Relaxed structures from a DFT study of interstitial Ru in ZrO2 (P42/nmc)

They can include metastable forms and reference structures, such as a clean host or a free molecule. Learned potentials proposed many of the starting structures, and made any amorphous part.

A periodic cell (O96RuZr48, charge +3, atomic moments summing to 0.9 μB), relaxed in r2SCAN:
145
Lattice="0 -7.2017 10.4544 7.2017 -10.8025 0 7.2017 10.8025 0" pbc="T T T"
O 4.489 -6.306 0.259
O 8.129 -6.289 0.26
O 4.478 -2.718 0.251
O 8.116 -2.699 0.282
O 11.686 -2.701 0.285
O 8.098 0.899 0.251
O 11.704 0.899 0.251
O 4.47 4.511 0.261
O 8.117 4.501 0.26
O 8.138 8.095 0.256
O 7.963 -9.91 0.41
O 4.649 0.901 0.415
Ru 2.704 0.893 0.871
Zr 4.503 -4.538 1.311
Zr 8.105 -4.469 1.319
Zr 11.695 -4.473 1.323
Zr 8.147 -0.895 1.303
Zr 11.651 -0.896 1.3
Zr 8.146 2.701 1.295
Zr 11.658 2.698 1.3
Zr 8.105 6.271 1.312
Zr 7.921 -7.977 1.36
Zr 0.71 -1.029 1.372
Zr 4.683 -1.033 1.357
Zr 4.685 2.827 1.369
O 2.703 -0.707 2.163
O 2.696 2.484 2.165
O 2.706 -4.432 2.346
O 6.215 -8.071 2.409
O 9.897 -4.57 2.377
O 6.306 -4.509 2.371
O 6.391 -0.935 2.411
O 9.9 -0.93 2.377
O 13.403 -0.945 2.416
O 6.394 2.742 2.411
O 9.901 2.725 2.351
O 6.297 6.295 2.37
O 8.114 -6.401 2.893
O 4.486 -6.256 2.867
O 8.121 -2.752 2.893
O 11.678 -2.76 2.897
O 0.903 -2.617 2.884
O 4.497 -2.614 2.881
O 8.121 0.899 2.865
O 11.68 0.898 2.865
O 4.488 4.405 2.896
O 8.12 4.555 2.869
O 8.047 -9.927 2.97
O 4.553 0.904 2.972
Zr 2.702 -6.327 3.923
Zr 6.272 -6.298 3.944
Zr 9.899 -2.67 3.939
Zr 9.9 0.896 3.932
Zr 6.335 4.505 3.943
Zr 6.267 -9.913 3.956
Zr 9.903 -6.212 3.988
Zr 2.699 -2.78 3.962
Zr 6.327 -2.694 3.956
Zr 13.473 -2.697 3.957
Zr 2.7 0.895 3.981
Zr 6.333 0.889 3.955
O 9.901 -8.07 4.907
O 2.698 -4.526 4.946
O 2.702 -0.935 4.918
O 9.907 2.686 4.928
O 6.324 -11.703 5
O 6.316 -8.103 4.996
O 6.293 -4.501 4.987
O 9.899 -4.459 5.007
O 13.51 -4.503 4.99
O 6.277 -0.9 4.997
O 9.901 -0.899 4.995
O 6.285 2.7 4.998
O 4.517 -9.917 5.489
O 8.15 -9.903 5.543
O 4.516 -6.31 5.467
O 8.118 -6.275 5.501
O 11.681 -6.276 5.503
O 0.902 -2.71 5.488
O 4.498 -2.712 5.485
O 8.075 -2.686 5.498
O 11.728 -2.688 5.499
O 4.45 0.898 5.544
O 8.086 0.889 5.489
O 8.087 4.489 5.468
Zr 8.103 -11.708 6.541
Zr 4.564 -8.126 6.502
Zr 8.113 -8.094 6.532
Zr 11.686 -8.095 6.532
Zr 0.836 -4.492 6.505
Zr 4.571 -4.494 6.509
Zr 4.498 -0.907 6.543
Zr 8.027 2.679 6.508
Zr 8.115 -4.48 6.554
Zr 11.69 -4.482 6.555
Zr 8.102 -0.897 6.558
Zr 11.701 -0.9 6.557
O 2.698 -8.072 7.465
O 2.702 -4.538 7.471
O 9.901 -11.764 7.588
O 6.305 -11.705 7.601
O 6.338 -8.124 7.601
O 9.901 -8.095 7.578
O 6.335 -4.474 7.607
O 9.901 -4.492 7.605
O 13.471 -4.477 7.605
O 6.297 -0.902 7.6
O 9.902 -0.845 7.607
O 6.258 2.676 7.606
O 0.799 -6.31 8.044
O 4.6 -6.301 8.044
O 8.103 -13.548 8.111
O 4.502 -9.866 8.106
O 8.117 -9.934 8.127
O 8.108 -6.295 8.107
O 11.694 -6.295 8.107
O 4.499 -2.744 8.113
O 8.114 -2.668 8.106
O 11.69 -2.669 8.106
O 4.484 0.867 8.13
O 8.099 0.936 8.11
Zr 2.699 -6.306 8.709
Zr 6.294 -13.488 9.135
Zr 2.7 -9.911 9.146
Zr 6.315 -9.919 9.133
Zr 9.901 -6.3 9.145
Zr 2.701 -2.701 9.145
Zr 6.309 -2.682 9.138
Zr 6.285 0.885 9.137
Zr 9.902 -9.916 9.156
Zr 6.363 -6.305 9.161
Zr 13.439 -6.305 9.16
Zr 9.901 -2.69 9.157
O 2.721 -7.938 10.074
O 2.695 -4.673 10.079
O 6.306 -15.29 10.222
O 6.305 -11.704 10.209
O 9.9 -11.715 10.192
O 6.303 -8.121 10.225
O 9.902 -8.096 10.206
O 13.499 -8.118 10.229
O 6.301 -4.486 10.224
O 9.901 -4.507 10.205
O 6.302 -0.899 10.212
O 9.905 -0.893 10.19

A periodic cell (O96RuZr48, charge +6, atomic moments summing to 3.7 μB), relaxed in r2SCAN:
145
Lattice="0 -7.2017 10.4544 7.2017 -10.8025 0 7.2017 10.8025 0" pbc="T T T"
O 4.462 -2.716 0.236
O 8.102 -2.715 0.225
O 8.133 0.832 0.246
O 0.952 1.058 0.214
O 8.132 4.331 0.209
O 4.464 -6.296 0.279
O 8.141 -6.261 0.253
O 11.882 -2.708 0.329
O 11.948 0.781 0.287
O 4.469 0.87 0.262
O 4.776 4.607 0.292
Ru 6.535 8.095 0.859
O 8.429 8.092 1.006
Zr 4.54 -4.51 1.31
Zr 8.021 -4.487 1.316
Zr 4.54 -0.914 1.306
Zr 8.024 -0.939 1.318
Zr 1.14 -0.588 1.345
Zr 4.527 2.685 1.287
Zr 11.722 2.696 1.292
Zr 8.339 5.968 1.339
Zr 8.109 -7.983 1.369
Zr 11.474 -4.6 1.433
Zr 11.471 -0.82 1.438
Zr 8.108 2.562 1.355
O 13.557 -1.253 2.148
O 6.358 6.637 2.151
O 6.301 -8.192 2.389
O 9.924 -8.049 2.379
O 6.289 -4.564 2.393
O 9.761 -4.565 2.445
O 6.289 -0.86 2.375
O 9.761 -0.851 2.449
O 9.927 2.621 2.381
O 6.307 2.782 2.368
O 2.795 -4.529 2.457
O 2.797 -0.885 2.455
O 4.573 -2.713 2.839
O 8.059 -2.713 2.848
O 8.096 -9.972 2.874
O 4.51 -6.386 2.882
O 8.059 -6.368 2.898
O 11.56 -2.712 2.898
O 11.731 0.716 2.908
O 8.059 0.95 2.89
O 4.51 0.972 2.861
O 8.106 4.552 2.872
O 4.525 4.663 2.899
O 0.911 -2.706 3.451
Zr 6.28 -6.265 3.94
Zr 6.278 0.857 3.947
Zr 6.297 -9.783 4.011
Zr 2.746 -6.295 3.981
Zr 9.873 -6.311 3.971
Zr 2.879 -2.729 3.98
Zr 6.322 -2.706 3.972
Zr 9.808 -2.718 3.99
Zr 2.756 0.885 3.965
Zr 9.859 0.909 3.965
Zr 6.3 4.37 3.999
Zr 13.331 -2.722 4.062
O 6.25 -11.658 4.92
O 13.425 -4.57 4.929
O 9.888 -8.124 5.008
O 6.298 -8.043 5.035
O 2.667 -4.505 5.047
O 6.296 -4.507 5.019
O 9.923 -4.497 5.023
O 2.678 -0.925 5.041
O 6.271 -0.925 4.963
O 9.918 -0.912 5.029
O 6.257 2.648 4.993
O 9.879 2.707 5.014
O 4.504 -9.855 5.496
O 8.055 -9.878 5.483
O 4.467 -6.285 5.49
O 8.142 -6.286 5.496
O 11.659 -6.34 5.487
O 4.479 -2.729 5.479
O 8.105 -2.711 5.479
O 11.728 -2.707 5.537
O 4.459 0.869 5.465
O 8.124 0.88 5.491
O 8.069 4.468 5.471
O 7.952 -13.524 5.603
Zr 8.068 -11.663 6.522
Zr 8.078 -8.073 6.546
Zr 11.612 -8.106 6.502
Zr 11.7 -4.537 6.547
Zr 4.409 -0.937 6.521
Zr 8.213 -0.929 6.544
Zr 11.72 -0.87 6.523
Zr 8.207 2.698 6.537
Zr 4.518 -8.074 6.561
Zr 0.917 -4.57 6.558
Zr 4.506 -4.522 6.583
Zr 8.119 -4.506 6.564
O 6.299 -0.87 7.502
O 6.292 2.648 7.508
O 6.295 -11.703 7.598
O 9.831 -11.729 7.631
O 2.761 -8.062 7.634
O 6.3 -8.102 7.629
O 9.849 -8.094 7.634
O 13.509 -4.621 7.606
O 2.698 -4.512 7.629
O 9.905 -4.531 7.624
O 6.317 -4.409 7.631
O 9.978 -0.938 7.633
O 4.369 0.878 8.015
O 8.08 -13.558 8.111
O 4.515 -9.903 8.091
O 8.077 -9.913 8.082
O 0.919 -6.354 8.093
O 11.71 -6.368 8.116
O 8.085 -6.28 8.1
O 4.538 -6.244 8.094
O 11.737 -2.781 8.11
O 4.502 -2.653 8.113
O 8.132 -2.659 8.095
O 8.229 0.888 8.06
Zr 6.283 0.89 8.595
Zr 6.296 -13.488 9.141
Zr 6.296 -9.916 9.148
Zr 9.804 -9.913 9.121
Zr 9.893 -6.345 9.127
Zr 2.735 -6.245 9.15
Zr 13.518 -6.212 9.122
Zr 6.325 -2.809 9.129
Zr 9.948 -2.777 9.137
Zr 2.673 -2.676 9.12
Zr 2.809 -9.917 9.158
Zr 6.306 -6.348 9.162
O 6.776 -0.608 10.092
O 6.776 2.394 10.09
O 6.282 -15.258 10.206
O 6.283 -11.704 10.227
O 2.632 -8.094 10.234
O 6.283 -8.134 10.233
O 6.284 -4.571 10.209
O 10.034 -4.604 10.215
O 2.856 -4.412 10.213
O 9.834 -0.933 10.235
O 10.004 -11.671 10.274
O 10.001 -8.16 10.276

A periodic cell (O96RuZr48, charge +5, atomic moments summing to 0.9 μB), relaxed in r2SCAN:
145
Lattice="0 -7.2017 10.4544 7.2017 -10.8025 0 7.2017 10.8025 0" pbc="T T T"
O 4.542 -6.35 0.248
O 8.139 -6.212 0.214
O 4.457 -2.788 0.217
O 8.057 -2.65 0.246
O 11.766 -2.638 0.242
O 8.06 0.904 0.219
O 11.742 0.901 0.218
O 8.038 4.442 0.245
O 4.479 4.588 0.233
O 8.126 8.016 0.234
O 1.023 0.977 0.35
O 4.375 0.825 0.35
Zr 7.893 -7.86 1.3
Zr 4.495 -4.595 1.318
Zr 8.105 -4.404 1.314
Zr 11.704 -4.407 1.3
Zr 0.743 -1.088 1.303
Zr 4.705 -1.139 1.3
Zr 8.149 -0.872 1.305
Zr 11.665 -0.871 1.313
Ru 2.699 0.904 1.313
Zr 8.137 2.673 1.319
Zr 11.653 2.674 1.311
Zr 4.658 2.89 1.306
Zr 8.101 6.212 1.306
O 9.825 -8.215 2.275
O 2.776 -0.78 2.279
O 6.239 -8.108 2.396
O 2.694 -4.47 2.381
O 6.3 -4.501 2.362
O 9.907 -4.527 2.377
O 6.361 -0.89 2.394
O 9.904 -0.904 2.377
O 13.44 -0.898 2.38
O 6.364 2.702 2.385
O 9.898 2.703 2.38
O 6.301 6.301 2.367
O 8.207 -9.99 2.815
O 4.394 0.992 2.816
O 8.105 -6.354 2.857
O 4.485 -6.286 2.872
O 8.113 -2.715 2.865
O 11.692 -2.714 2.864
O 0.926 -2.599 2.862
O 4.494 -2.645 2.86
O 8.112 0.898 2.862
O 11.69 0.901 2.861
O 4.475 4.402 2.859
O 8.113 4.517 2.872
Zr 6.292 -9.917 3.922
Zr 2.695 -6.338 3.939
Zr 9.907 -2.652 3.918
Zr 13.494 -2.699 3.943
Zr 6.31 0.907 3.924
Zr 9.901 0.905 3.936
Zr 6.311 4.509 3.946
Zr 6.278 -6.292 3.959
Zr 9.895 -6.189 3.976
Zr 2.706 -2.811 3.987
Zr 6.32 -2.702 3.957
Zr 2.701 0.891 4.159
O 6.366 -11.697 4.973
O 6.361 -8.114 4.969
O 9.903 -8.042 4.971
O 2.702 -4.553 5.007
O 6.298 -4.497 4.989
O 13.505 -4.495 4.98
O 9.9 -4.436 4.998
O 2.699 -0.965 4.994
O 6.234 -0.888 4.972
O 9.901 -0.877 5.001
O 6.242 2.696 4.974
O 9.903 2.677 4.995
O 4.568 -9.904 5.453
O 8.16 -9.906 5.49
O 4.538 -6.325 5.484
O 8.121 -6.257 5.472
O 11.68 -6.254 5.469
O 0.912 -2.74 5.475
O 4.49 -2.738 5.481
O 8.066 -2.665 5.474
O 11.733 -2.664 5.47
O 4.444 0.895 5.491
O 8.032 0.903 5.455
O 8.068 4.478 5.481
Zr 8.105 -11.741 6.537
Zr 4.531 -8.125 6.534
Zr 8.11 -8.073 6.514
Zr 11.692 -8.071 6.514
Zr 0.865 -4.517 6.543
Zr 4.534 -4.518 6.55
Zr 8.108 -4.459 6.533
Zr 11.693 -4.458 6.526
Zr 4.508 -0.934 6.542
Zr 8.099 -0.881 6.542
Zr 11.696 -0.883 6.541
Zr 8.069 2.684 6.538
O 9.905 -11.759 7.611
O 6.299 -11.707 7.588
O 2.702 -8.058 7.583
O 6.332 -8.094 7.589
O 9.902 -8.109 7.586
O 2.698 -4.544 7.593
O 6.334 -4.504 7.604
O 9.902 -4.489 7.599
O 13.469 -4.498 7.599
O 6.303 -0.905 7.595
O 9.897 -0.832 7.609
O 6.267 2.714 7.59
O 8.105 -13.529 8.091
O 4.494 -9.869 8.088
O 8.111 -9.927 8.083
O 0.847 -6.301 8.086
O 4.552 -6.303 8.087
O 8.126 -6.307 8.068
O 11.676 -6.303 8.066
O 4.501 -2.729 8.092
O 8.113 -2.678 8.088
O 11.684 -2.671 8.084
O 4.496 0.88 8.086
O 8.102 0.938 8.087
Zr 2.7 -6.301 8.921
Zr 6.291 -13.473 9.114
Zr 6.317 -9.93 9.107
Zr 9.905 -9.874 9.112
Zr 6.378 -6.309 9.087
Zr 9.902 -6.303 9.135
Zr 13.424 -6.293 9.085
Zr 6.305 -2.684 9.132
Zr 9.898 -2.732 9.134
Zr 2.71 -2.64 9.149
Zr 6.29 0.887 9.123
Zr 2.689 -9.961 9.153
O 6.388 -15.31 10.207
O 6.3 -11.7 10.193
O 9.913 -11.638 10.206
O 6.213 -8.095 10.204
O 9.899 -8.084 10.215
O 13.638 -8.065 10.204
O 6.164 -4.537 10.21
O 9.903 -4.519 10.221
O 9.89 -0.963 10.209
O 6.3 -0.897 10.191
O 2.613 -8.001 10.266
O 2.785 -4.601 10.267

A periodic cell (O40RuZr20, charge +5, net moment 1 μB), relaxed in HSE06:
61
Lattice="3.6008 7.2017 -5.2272 3.6008 7.2017 5.2272 7.2017 -3.6008 -5.2272" pbc="T T T"
O 9.839 2.651 -8.02
O 8.097 4.526 -7.629
Zr 9.922 4.453 -6.583
Zr 6.292 4.501 -6.519
O 6.245 2.685 -5.458
O 9.942 2.682 -5.457
O 9.871 6.305 -5.468
O 6.24 6.369 -5.438
O 13.622 9.957 -5.418
O 8.078 0.946 -5.084
O 8.109 4.421 -5.083
O 4.48 4.442 -5.011
O 11.726 8.158 -5.046
O 7.935 8.028 -4.879
Zr 7.876 -0.711 -3.98
Zr 8.093 2.682 -3.958
Zr 8.309 6.081 -3.981
Zr 4.568 2.624 -3.933
Zr 4.344 6.105 -3.889
Zr 11.76 6.367 -3.935
Ru 6.293 8.085 -3.935
Zr 11.696 9.885 -3.879
Zr 8.243 10.063 -3.888
O 6.381 6.454 -2.975
O 6.205 9.716 -2.976
O 2.731 2.681 -2.866
O 6.259 -0.915 -2.839
O 6.35 2.656 -2.816
O 9.837 2.713 -2.816
O 9.927 6.284 -2.84
O 9.949 9.918 -2.794
O 8.146 0.802 -2.444
O 4.538 0.893 -2.384
O 4.541 4.551 -2.392
O 8.044 4.566 -2.443
O 4.579 7.971 -2.413
O 11.691 8.043 -2.403
O 8.009 8.2 -2.412
O 8.046 11.618 -2.393
Zr 2.692 0.883 -1.552
Zr 6.376 0.856 -1.395
Zr 9.814 4.51 -1.393
Zr 9.866 8.114 -1.354
Zr 2.693 4.466 -1.293
Zr 6.271 4.385 -1.225
Zr 6.316 11.783 -1.224
Zr 6.294 8.085 -1.077
O 2.741 2.597 -0.21
O 6.166 2.611 -0.191
O 6.311 6.232 -0.245
O 9.918 6.263 -0.241
O 6.274 9.936 -0.246
O 8.061 4.411 0.182
O 4.503 4.524 0.216
O 8.071 8.049 0.243
O 4.514 8.119 0.242
O 1.048 0.94 0.35
Zr 8.03 6.201 1.293
Zr 4.418 6.342 1.295
O 6.255 6.286 2.361
O 4.448 8.077 2.842

A periodic cell (O40RuZr20, charge +4), relaxed in HSE06:
61
Lattice="3.6008 7.2017 -5.2272 3.6008 7.2017 5.2272 7.2017 -3.6008 -5.2272" pbc="T T T"
O 9.858 2.657 -8.036
O 8.094 4.512 -7.612
Zr 9.904 4.486 -6.577
Zr 6.301 4.473 -6.519
O 6.261 2.666 -5.479
O 9.923 2.703 -5.477
O 9.862 6.294 -5.466
O 6.292 6.407 -5.358
O 13.557 9.889 -5.447
O 8.085 0.925 -5.054
O 8.091 4.448 -5.05
O 4.517 4.446 -5.027
O 11.689 8.12 -5.02
O 7.997 8.093 -4.944
Zr 7.94 -0.776 -3.952
Zr 8.095 2.687 -3.951
Zr 4.549 2.637 -3.935
Zr 4.367 6.118 -3.916
Zr 8.247 6.15 -3.948
Zr 11.736 6.339 -3.926
Ru 6.288 8.088 -3.934
Zr 11.698 9.884 -3.911
Zr 8.225 10.046 -3.909
O 6.301 6.38 -2.906
O 6.285 9.803 -2.917
O 6.262 -0.928 -2.839
O 2.716 2.667 -2.836
O 6.332 2.687 -2.844
O 9.855 2.686 -2.843
O 9.926 6.3 -2.839
O 9.934 9.915 -2.809
O 4.602 8.078 -2.474
O 7.985 8.104 -2.491
O 8.106 0.826 -2.414
O 4.534 0.894 -2.418
O 4.506 4.511 -2.398
O 8.082 4.546 -2.411
O 11.701 8.058 -2.387
O 8.084 11.662 -2.399
Zr 2.699 0.884 -1.52
Zr 6.338 0.873 -1.352
Zr 6.284 4.439 -1.284
Zr 2.69 4.497 -1.289
Zr 9.857 4.487 -1.349
Zr 9.892 8.083 -1.347
Zr 6.304 11.72 -1.286
Zr 6.293 8.078 -1.111
O 6.228 2.671 -0.22
O 6.296 6.238 -0.21
O 9.923 6.276 -0.241
O 6.289 9.924 -0.214
O 2.671 2.562 -0.141
O 8.1 4.444 0.208
O 4.462 4.516 0.202
O 4.517 8.109 0.212
O 8.07 8.054 0.206
O 0.966 0.876 0.299
Zr 8.055 6.224 1.301
Zr 4.439 6.322 1.3
O 6.274 6.298 2.395
O 4.457 8.075 2.815

A periodic cell (O40RuZr20, charge +3, net moment 1 μB), relaxed in HSE06:
61
Lattice="3.6008 7.2017 -5.2272 3.6008 7.2017 5.2272 7.2017 -3.6008 -5.2272" pbc="T T T"
O 9.817 2.628 -7.986
O 8.083 4.531 -7.574
Zr 6.311 4.511 -6.501
Zr 9.876 4.48 -6.518
O 6.332 6.475 -5.66
O 6.295 2.686 -5.434
O 9.892 2.681 -5.432
O 9.913 6.266 -5.414
O 13.505 9.885 -5.392
O 8.135 0.882 -4.962
O 4.547 4.511 -4.976
O 8.053 4.483 -4.964
O 11.675 8.122 -4.978
O 8.237 8.092 -4.816
Ru 6.297 8.083 -4.427
Zr 4.603 2.672 -3.958
Zr 11.701 6.319 -3.975
Zr 7.91 -0.821 -3.853
Zr 8.094 2.683 -3.932
Zr 8.275 6.188 -3.854
Zr 11.691 9.887 -3.885
Zr 4.316 6.18 -3.823
Zr 8.264 9.993 -3.83
O 6.298 6.524 -3.113
O 6.285 9.638 -3.11
O 2.727 2.682 -3.018
O 6.227 -0.902 -2.791
O 6.355 2.697 -2.805
O 9.831 2.674 -2.802
O 9.958 6.267 -2.791
O 9.963 9.936 -2.762
O 4.585 0.927 -2.418
O 4.511 4.542 -2.352
O 8.073 11.629 -2.352
O 8.113 0.774 -2.345
O 8.076 4.592 -2.346
O 11.702 8.033 -2.343
O 4.429 8.053 -2.28
O 8.154 8.104 -2.281
Zr 2.694 0.884 -1.787
Zr 6.328 0.862 -1.276
Zr 6.284 4.407 -1.259
Zr 2.672 4.457 -1.274
Zr 9.859 4.504 -1.278
Zr 6.292 8.086 -1.277
Zr 9.906 8.088 -1.291
Zr 6.302 11.765 -1.255
O 2.669 2.493 -0.428
O 6.319 6.236 -0.384
O 6.271 9.935 -0.383
O 6.283 2.687 -0.169
O 9.877 6.3 -0.186
O 8.111 4.449 0.248
O 4.441 4.462 0.251
O 4.554 8.08 0.277
O 8.035 8.091 0.275
O 0.757 0.876 0.41
Zr 4.383 6.298 1.269
Zr 8.085 6.252 1.251
O 6.257 6.287 2.208
O 4.403 8.043 2.811

A periodic cell (O40RuZr20, charge +2), relaxed in HSE06:
61
Lattice="3.6008 7.2017 -5.2272 3.6008 7.2017 5.2272 7.2017 -3.6008 -5.2272" pbc="T T T"
O 9.816 2.639 -7.991
O 8.076 4.526 -7.563
Zr 6.3 4.515 -6.502
Zr 9.86 4.474 -6.511
O 6.341 6.457 -5.699
O 6.293 2.689 -5.438
O 9.894 2.677 -5.435
O 9.932 6.245 -5.417
O 13.476 9.872 -5.408
O 4.551 4.529 -4.968
O 11.663 8.109 -4.958
O 8.133 0.876 -4.946
O 8.058 4.488 -4.949
O 8.327 8.086 -4.802
Ru 6.296 8.081 -4.502
Zr 4.596 2.692 -3.962
Zr 11.684 6.304 -3.967
Zr 8.096 2.683 -3.924
Zr 11.689 9.888 -3.888
Zr 7.933 -0.857 -3.84
Zr 4.33 6.231 -3.82
Zr 8.252 6.224 -3.839
Zr 8.246 9.945 -3.831
O 6.295 6.497 -3.131
O 6.286 9.66 -3.124
O 2.723 2.687 -3.041
O 6.23 -0.912 -2.783
O 6.35 2.712 -2.821
O 9.839 2.664 -2.815
O 9.957 6.276 -2.783
O 9.959 9.923 -2.769
O 4.596 0.932 -2.404
O 8.108 0.784 -2.33
O 4.507 4.535 -2.345
O 8.082 4.584 -2.33
O 11.707 8.036 -2.332
O 4.425 8.05 -2.258
O 8.154 8.096 -2.258
O 8.076 11.637 -2.346
Zr 2.696 0.884 -1.785
Zr 6.323 0.855 -1.251
Zr 6.289 4.41 -1.273
Zr 2.681 4.452 -1.276
Zr 9.866 4.51 -1.254
Zr 6.291 8.086 -1.295
Zr 9.918 8.092 -1.286
Zr 6.298 11.763 -1.268
O 2.668 2.511 -0.463
O 6.313 6.237 -0.406
O 6.277 9.936 -0.405
O 6.312 2.699 -0.187
O 9.857 6.321 -0.188
O 4.437 4.445 0.26
O 8.122 4.462 0.268
O 4.569 8.071 0.294
O 8.021 8.102 0.292
O 0.665 0.883 0.423
Zr 4.392 6.279 1.266
Zr 8.102 6.265 1.256
O 6.262 6.287 2.184
O 4.396 8.042 2.826

A periodic cell (O40RuZr20, charge +1, net moment 1 μB), relaxed in HSE06:
61
Lattice="3.6008 7.2017 -5.2272 3.6008 7.2017 5.2272 7.2017 -3.6008 -5.2272" pbc="T T T"
O 9.91 2.74 -8.14
O 8.132 4.542 -7.608
Zr 6.329 4.479 -6.561
Zr 9.961 4.478 -6.589
O 6.308 6.274 -5.598
O 6.265 2.696 -5.485
O 9.97 2.704 -5.539
O 9.868 6.273 -5.499
O 13.494 9.861 -5.536
O 8.098 0.961 -5.053
O 8.13 4.417 -5.058
O 4.499 4.472 -5.067
O 11.615 8.122 -4.996
O 8.019 8.09 -4.729
Zr 8.04 -0.802 -4.037
Zr 8.179 6.136 -4.011
Zr 4.441 6.207 -4.023
Zr 11.737 9.9 -3.964
Zr 8.101 2.688 -3.923
Zr 4.524 2.755 -3.908
Zr 11.696 6.358 -3.895
Zr 8.209 10.009 -3.944
Ru 6.325 8.091 -3.39
O 6.311 6.051 -3.061
O 6.288 10.139 -3.075
O 6.349 -0.939 -2.875
O 2.704 2.635 -2.93
O 9.907 2.638 -2.918
O 6.309 2.72 -2.88
O 9.87 6.359 -2.868
O 9.972 9.923 -2.886
O 8.072 0.932 -2.405
O 4.472 4.465 -2.423
O 8.145 4.459 -2.397
O 11.735 8.087 -2.41
O 8.154 11.712 -2.422
O 4.653 8.06 -2.256
O 4.539 0.857 -2.201
O 8.073 8.303 -2.094
Zr 2.682 0.89 -1.373
Zr 6.3 4.47 -1.377
Zr 6.325 11.719 -1.411
Zr 6.358 0.883 -1.306
Zr 2.715 4.494 -1.325
Zr 9.902 4.528 -1.28
Zr 9.944 8.14 -1.349
Zr 6.339 8.116 -0.902
O 2.625 2.699 -0.383
O 6.24 2.703 -0.279
O 6.317 6.208 -0.264
O 9.877 6.36 -0.267
O 6.237 10.012 -0.247
O 4.483 4.509 0.177
O 8.139 4.478 0.229
O 0.77 0.893 0.294
O 4.513 8.117 0.345
O 8.012 8.1 0.468
Zr 4.486 6.271 1.288
Zr 8.121 6.236 1.36
O 6.296 6.344 2.295
O 4.455 8.109 2.902

A periodic cell (O40RuZr20), relaxed in HSE06:
61
Lattice="3.6008 7.2017 -5.2272 3.6008 7.2017 5.2272 7.2017 -3.6008 -5.2272" pbc="T T T"
O 9.91 2.765 -8.163
O 8.158 4.594 -7.609
Zr 6.349 4.475 -6.574
Zr 9.981 4.46 -6.606
O 10.002 2.68 -5.576
O 6.339 6.285 -5.616
O 13.406 9.847 -5.575
O 9.872 6.24 -5.501
O 6.308 2.703 -5.438
O 8.146 4.371 -5.084
O 4.526 4.522 -5.09
O 8.126 0.908 -5.026
O 11.533 8.112 -4.948
O 8.107 8.063 -4.62
Zr 8.091 -0.927 -4.047
Zr 8.171 6.089 -4.039
Zr 4.483 6.326 -4.04
Zr 11.765 9.916 -3.998
Zr 8.061 2.644 -3.906
Zr 4.512 2.833 -3.931
Zr 11.688 6.344 -3.891
Zr 8.241 9.979 -3.88
Ru 6.394 8.025 -3.333
O 6.31 5.996 -3.09
O 6.287 10.09 -3.055
O 9.916 2.655 -2.955
O 6.388 -0.929 -2.881
O 2.712 2.636 -2.919
O 6.264 2.665 -2.866
O 10.04 9.989 -2.874
O 9.836 6.347 -2.846
O 8.091 0.968 -2.369
O 8.098 4.41 -2.423
O 4.463 4.456 -2.418
O 11.755 8.069 -2.401
O 8.159 11.713 -2.428
O 4.655 8.041 -2.314
O 4.524 0.753 -2.121
O 8.171 8.575 -1.955
Zr 2.655 0.875 -1.396
Zr 6.281 4.469 -1.366
Zr 6.347 11.738 -1.431
Zr 6.364 0.874 -1.284
Zr 2.726 4.457 -1.315
Zr 9.867 4.55 -1.329
Zr 9.993 8.149 -1.318
Zr 6.373 8.166 -0.895
O 2.63 2.646 -0.374
O 6.225 2.702 -0.275
O 6.285 6.231 -0.319
O 9.783 6.397 -0.267
O 6.205 10.07 -0.218
O 0.568 0.903 0.146
O 4.476 4.48 0.19
O 8.106 4.501 0.214
O 4.514 8.125 0.304
O 7.937 8.138 0.555
Zr 4.489 6.271 1.245
Zr 8.152 6.259 1.377
O 6.28 6.316 2.266
O 4.447 8.125 2.841

A periodic cell (O40RuZr20, charge +6, net moment 2 μB), relaxed in HSE06:
61
Lattice="3.6008 7.2017 -5.2272 3.6008 7.2017 5.2272 7.2017 -3.6008 -5.2272" pbc="T T T"
O 9.777 2.695 -8.011
O 8.029 4.627 -7.621
Zr 9.805 4.503 -6.595
Zr 6.258 4.395 -6.483
O 6.194 6.244 -5.635
O 6.145 2.678 -5.382
O 9.869 6.238 -5.357
O 13.436 9.905 -5.437
O 9.928 2.756 -5.34
O 8.034 1.003 -5.093
O 8.01 4.429 -5.064
O 4.363 4.533 -5.061
O 11.798 7.955 -5.071
O 7.888 8.099 -4.941
O 4.687 0.906 -4.255
Zr 8.055 -0.784 -4.049
Zr 8.014 6.209 -4.035
Zr 4.329 6.365 -4.009
Zr 11.693 9.775 -3.994
Zr 8.233 9.915 -3.964
Zr 8.032 2.707 -3.9
Zr 4.641 2.968 -3.847
Zr 11.403 6.302 -3.802
O 6.298 9.93 -3.059
O 6.211 6.312 -3.043
O 6.322 -0.896 -2.767
O 9.732 6.335 -2.763
O 9.99 9.903 -2.79
O 9.765 2.607 -2.732
O 6.321 2.74 -2.717
O 8.106 0.833 -2.463
O 4.338 8.065 -2.507
O 8.191 8.218 -2.492
O 4.427 4.465 -2.402
O 8.038 4.529 -2.447
O 11.717 7.94 -2.448
O 8.125 11.767 -2.443
Zr 6.265 8.122 -2.01
O 4.492 0.911 -1.814
Zr 9.957 8.109 -1.374
Zr 6.455 0.794 -1.292
Zr 6.291 4.388 -1.306
Zr 9.772 4.526 -1.31
Zr 6.308 11.717 -1.345
Zr 2.5 0.92 -1.24
Zr 2.683 4.641 -1.245
O 6.683 6.646 -0.479
O 6.611 9.571 -0.466
O 2.588 2.812 -0.417
O 6.299 2.588 -0.172
O 9.818 6.319 -0.188
O 0.866 0.943 0.204
O 7.991 4.41 0.172
O 4.646 4.591 0.181
O 4.563 8.079 0.298
Ru 6.427 8.093 0.728
Zr 8.272 6.043 1.339
Zr 4.24 6.208 1.416
O 6.284 6.675 2.047
O 6.279 9.507 2.062
O 4.297 8.097 2.837
